Relaxed structures: NbCr2

Films of NbCr2 with (10-10) faces were cut to different thicknesses. Each has the bulk's composition, and bare surfaces. The in-plane lattice was held at the bulk's, and all atoms relaxed.

NbCr2 (P63/mmc), relaxed in r2SCAN (VASP):
{"group": "P6_3/mmc", "cell": {"a": 4.868, "c": 8.01}, "sites": [["Cr", "2a", 0, 0, 0], ["Cr", "6h", 0.1696, 0.3392, 0.75], ["Nb", "4f", "1/3", "2/3", 0.0592]]}

The (10-10) surface of NbCr2 (P63/mmc), 4.2 Å film, relaxed in r2SCAN (VASP):
12
Lattice="4.8676 0 0 0 8.0105 0 0 0 15.8453" pbc="T T F"
Nb 0 0.442 6.716
Nb 0 3.564 6.716
Cr 2.434 2.003 7.006
Cr 1.135 6.008 7.009
Cr 3.732 6.008 7.009
Cr 2.434 0 7.923
Cr 2.434 4.005 7.923
Cr 1.135 2.003 8.836
Cr 3.732 2.003 8.836
Cr 2.434 6.008 8.839
Nb 0 4.447 9.129
Nb 0 7.569 9.129

The (10-10) surface of NbCr2 (P63/mmc), 4.2 Å film, relaxed in PBEsol (Quantum ESPRESSO):
12
Lattice="4.8454 0 0 0 7.9822 0 0 0 15.8453" pbc="T T F"
Nb 0 0.454 6.711
Nb 0 3.537 6.711
Cr 2.423 1.996 6.944
Cr 1.115 5.987 7.026
Cr 3.73 5.987 7.026
Cr 2.423 0 7.923
Cr 2.423 3.991 7.923
Cr 1.115 1.996 8.82
Cr 3.73 1.996 8.82
Cr 2.423 5.987 8.902
Nb 0 4.445 9.135
Nb 0 7.528 9.135

The (10-10) surface of NbCr2 (P63/mmc), 8.4 Å film, relaxed in r2SCAN (VASP):
24
Lattice="4.8676 0 0 0 8.0105 0 0 0 20.0387" pbc="T T F"
Nb 0 0.346 6.616
Nb 0 3.659 6.616
Cr 2.434 2.003 6.759
Cr 1.196 6.008 7.182
Cr 3.672 6.008 7.182
Cr 2.434 4.167 7.849
Cr 2.434 7.849 7.849
Cr 1.207 2.003 8.549
Cr 3.66 2.003 8.549
Nb 0 4.51 9.352
Nb 0 7.506 9.352
Cr 2.434 6.008 9.468
Cr 0 2.003 10.571
Nb 2.434 0.504 10.687
Nb 2.434 3.501 10.687
Cr 1.226 6.008 11.49
Cr 3.641 6.008 11.49
Cr 0 0.161 12.19
Cr 0 3.844 12.19
Cr 1.238 2.003 12.857
Cr 3.63 2.003 12.857
Cr 0 6.008 13.279
Nb 2.434 4.351 13.423
Nb 2.434 7.664 13.423

The (10-10) surface of NbCr2 (P63/mmc), 8.4 Å film, relaxed in PBEsol (Quantum ESPRESSO):
24
Lattice="4.8454 0 0 0 7.9822 0 0 0 20.0387" pbc="T T F"
Nb 0 0.423 6.65
Nb 0 3.568 6.65
Cr 2.423 1.996 6.722
Cr 1.177 5.987 7.2
Cr 3.669 5.987 7.2
Cr 2.423 4.093 7.839
Cr 2.423 7.88 7.839
Cr 1.197 1.996 8.617
Cr 3.649 1.996 8.617
Nb 0 4.487 9.349
Nb 0 7.486 9.349
Cr 2.423 5.987 9.428
Cr 0 1.996 10.611
Nb 2.423 0.496 10.69
Nb 2.423 3.495 10.69
Cr 1.226 5.987 11.422
Cr 3.62 5.987 11.422
Cr 0 0.102 12.2
Cr 0 3.889 12.2
Cr 1.246 1.996 12.839
Cr 3.599 1.996 12.839
Cr 0 5.987 13.317
Nb 2.423 4.414 13.389
Nb 2.423 7.559 13.389

The (10-10) surface of NbCr2 (P63/mmc), 12.6 Å film, relaxed in r2SCAN (VASP):
36
Lattice="4.8676 0 0 0 8.0105 0 0 0 24.2321" pbc="T T F"
Nb 0 0.368 6.601
Nb 0 3.637 6.601
Cr 2.434 2.003 6.761
Cr 1.199 6.008 7.154
Cr 3.668 6.008 7.154
Cr 2.434 4.145 7.825
Cr 2.434 7.871 7.825
Cr 1.207 2.003 8.571
Cr 3.661 2.003 8.571
Nb 0 4.499 9.319
Nb 0 7.517 9.319
Cr 2.434 6.008 9.418
Cr 0 2.003 10.635
Nb 2.434 0.476 10.688
Nb 2.434 3.529 10.688
Cr 1.229 6.008 11.442
Cr 3.638 6.008 11.442
Cr 0 0 12.116
Cr 0 4.005 12.116
Cr 1.229 2.003 12.79
Cr 3.638 2.003 12.79
Nb 2.434 4.482 13.544
Nb 2.434 7.534 13.544
Cr 0 6.008 13.597
Cr 2.434 2.003 14.814
Nb 0 0.493 14.913
Nb 0 3.512 14.913
Cr 1.207 6.008 15.661
Cr 3.661 6.008 15.661
Cr 2.434 0.14 16.407
Cr 2.434 3.866 16.407
Cr 1.199 2.003 17.078
Cr 3.668 2.003 17.078
Cr 2.434 6.008 17.472
Nb 0 4.373 17.632
Nb 0 7.642 17.632

The (10-10) surface of NbCr2 (P63/mmc), 12.6 Å film, relaxed in PBEsol (Quantum ESPRESSO):
36
Lattice="4.8454 0 0 0 7.9822 0 0 0 24.2321" pbc="T T F"
Nb 0 0.438 6.654
Cr 2.423 1.996 6.73
Nb 0 3.553 6.654
Cr 1.176 5.987 7.192
Cr 3.67 5.987 7.192
Cr 2.423 4.072 7.831
Cr 2.423 7.901 7.831
Cr 1.196 1.996 8.641
Cr 3.65 1.996 8.641
Nb 0 4.48 9.333
Nb 0 7.493 9.333
Cr 2.423 5.987 9.397
Nb 2.423 0.47 10.697
Cr 0 1.996 10.66
Nb 2.423 3.521 10.697
Cr 1.23 5.987 11.429
Cr 3.616 5.987 11.429
Cr 0 0 12.116
Cr 0 3.991 12.116
Cr 1.23 1.996 12.803
Cr 3.616 1.996 12.803
Nb 2.423 4.461 13.535
Nb 2.423 7.512 13.535
Cr 0 5.987 13.572
Cr 2.423 1.996 14.835
Nb 0 0.489 14.899
Nb 0 3.502 14.899
Cr 1.196 5.987 15.592
Cr 3.65 5.987 15.592
Cr 2.423 0.081 16.401
Cr 2.423 3.91 16.401
Cr 1.176 1.996 17.04
Cr 3.67 1.996 17.04
Cr 2.423 5.987 17.502
Nb 0 4.43 17.578
Nb 0 7.544 17.578
